Relaxed structures: TiSi6C7

Biaxial strain was applied to TiSi6C7 in the (0001) plane. Positive strain is tensile. Indices refer to the conventional cell of the ordered crystal (R3m). The atoms and the rest of the lattice relaxed, so that the only stress is the imposed one.

TiSi6C7 (R3m), -1.5% biaxial strain in the (0001) plane, relaxed in PBEsol (VASP):
{"group": "R3m", "cell": {"a": 3.057, "c": 54.079}, "sites": [["C", "3a", 0, 0, 0.0365], ["C", "3a", 0, 0, 0.2229], ["C", "3a", 0, 0, 0.3232], ["C", "3a", 0, 0, 0.4632], ["C", "3a", 0, 0, 0.6102], ["C", "3a", 0, 0, 0.7498], ["C", "3a", 0, 0, 0.8431], ["Si", "3a", 0, 0, 0.0015], ["Si", "3a", 0, 0, 0.1882], ["Si", "3a", 0, 0, 0.2881], ["Si", "3a", 0, 0, 0.4282], ["Si", "3a", 0, 0, 0.7148], ["Si", "3a", 0, 0, 0.8082], ["Ti", "3a", 0, 0, 0.5722]]}

TiSi6C7 (R3m), -0.75% biaxial strain in the (0001) plane, relaxed in PBEsol (VASP):
{"group": "R3m", "cell": {"a": 3.081, "c": 53.957}, "sites": [["C", "3a", 0, 0, 0.0365], ["C", "3a", 0, 0, 0.223], ["C", "3a", 0, 0, 0.3232], ["C", "3a", 0, 0, 0.4633], ["C", "3a", 0, 0, 0.6102], ["C", "3a", 0, 0, 0.7498], ["C", "3a", 0, 0, 0.8432], ["Si", "3a", 0, 0, 0.0014], ["Si", "3a", 0, 0, 0.1882], ["Si", "3a", 0, 0, 0.288], ["Si", "3a", 0, 0, 0.4281], ["Si", "3a", 0, 0, 0.7147], ["Si", "3a", 0, 0, 0.8082], ["Ti", "3a", 0, 0, 0.5721]]}

TiSi6C7 (R3m), +0.75% biaxial strain in the (0001) plane, relaxed in PBEsol (VASP):
{"group": "R3m", "cell": {"a": 3.127, "c": 53.716}, "sites": [["C", "3a", 0, 0, 0.0365], ["C", "3a", 0, 0, 0.2233], ["C", "3a", 0, 0, 0.3232], ["C", "3a", 0, 0, 0.4634], ["C", "3a", 0, 0, 0.6102], ["C", "3a", 0, 0, 0.7499], ["C", "3a", 0, 0, 0.8434], ["Si", "3a", 0, 0, 0.0012], ["Si", "3a", 0, 0, 0.1883], ["Si", "3a", 0, 0, 0.2877], ["Si", "3a", 0, 0, 0.4281], ["Si", "3a", 0, 0, 0.7146], ["Si", "3a", 0, 0, 0.8082], ["Ti", "3a", 0, 0, 0.5719]]}

TiSi6C7 (R3m), +1.5% biaxial strain in the (0001) plane, relaxed in PBEsol (VASP):
{"group": "R3m", "cell": {"a": 3.15, "c": 53.597}, "sites": [["C", "3a", 0, 0, 0.1565], ["C", "3a", 0, 0, 0.2501], ["C", "3a", 0, 0, 0.3899], ["C", "3a", 0, 0, 0.5365], ["C", "3a", 0, 0, 0.6769], ["C", "3a", 0, 0, 0.7765], ["C", "3a", 0, 0, 0.9635], ["Si", "3a", 0, 0, 0.1918], ["Si", "3a", 0, 0, 0.2855], ["Si", "3a", 0, 0, 0.572], ["Si", "3a", 0, 0, 0.7124], ["Si", "3a", 0, 0, 0.8116], ["Si", "3a", 0, 0, 0.9989], ["Ti", "3a", 0, 0, 0.4282]]}

TiSi6C7 (R3m), +1.5% biaxial strain in the (0001) plane, other dimensions held, relaxed in PBEsol (VASP):
{"group": "R3m", "cell": {"a": 3.15, "c": 53.836}, "sites": [["C", "3a", 0, 0, 0.1565], ["C", "3a", 0, 0, 0.2501], ["C", "3a", 0, 0, 0.3899], ["C", "3a", 0, 0, 0.5365], ["C", "3a", 0, 0, 0.6768], ["C", "3a", 0, 0, 0.7766], ["C", "3a", 0, 0, 0.9635], ["Si", "3a", 0, 0, 0.1918], ["Si", "3a", 0, 0, 0.2854], ["Si", "3a", 0, 0, 0.5719], ["Si", "3a", 0, 0, 0.7123], ["Si", "3a", 0, 0, 0.8116], ["Si", "3a", 0, 0, 0.9988], ["Ti", "3a", 0, 0, 0.4282]]}
